Crystal record: Lu2Si3O9 (P63/mcm)

Lu2Si3O9 was built from La2Si3O9 (P63/m) by replacing La by Lu.

Method
The geometry is from LDA (VASP, 520 eV cutoff) under symmetry constraints. Single-point runs followed with the hybrid HSE06@PBE (GPAW). Values from the machine-learned potential MACE-MPA-0 follow a separate relaxation.

Computing times, on virtual CPUs of a shared server
Method | k-points | One run
LDA (VASP) | 4×4×2 | not given
revTPSS (VASP) | 4×4×2 | not given
HSE06@PBE (GPAW) | 2×2×1 | 3 min on 8 CPUs
MACE-MPA-0 | n/a | 1.2 s on 1 CPU
One run is the wall time to compute the 28-atom cell from scratch, at fixed geometry with those k-points, plus any analysis of its bands, orbitals and charges, which differs between methods.

Structure
{"space_group": "P63/mcm (No. 193)", "abc_angstrom": [6.326, 6.326, 10.148], "angles": [90, 90, 120], "sites": [["O", "6g", 0, 0.2373, 0.75], ["O", "12k", 0, 0.4052, 0.1136], ["Si", "6g", 0, 0.2706, 0.25], ["Lu", "4d", 0.3333, 0.6667, 0]]}

Lu has 6 O at 2.24 Å; Si has 4 O at 1.62 Å.

Properties
Property | Method and value
Band gap (eV) | LDA gives 4.36, HSE06@PBE gives 6.38
Formation energy (eV/atom) | LDA gives −3.429, MACE-MPA-0 gives −3.272
Volume per atom (Å³) | LDA gives 12.56, MACE-MPA-0 gives 13.05
Bulk modulus (GPa) | MACE-MPA-0 gives 137
Harmonic-mean electron mass (m_e) | LDA gives 0.476
Harmonic-mean hole mass (m_e) | LDA gives 3.23

In LDA the gap is indirect; the valence edge is mainly O p.

Stability
At 0 K, MACE-MPA-0 finds no imaginary vibration at the zone centre.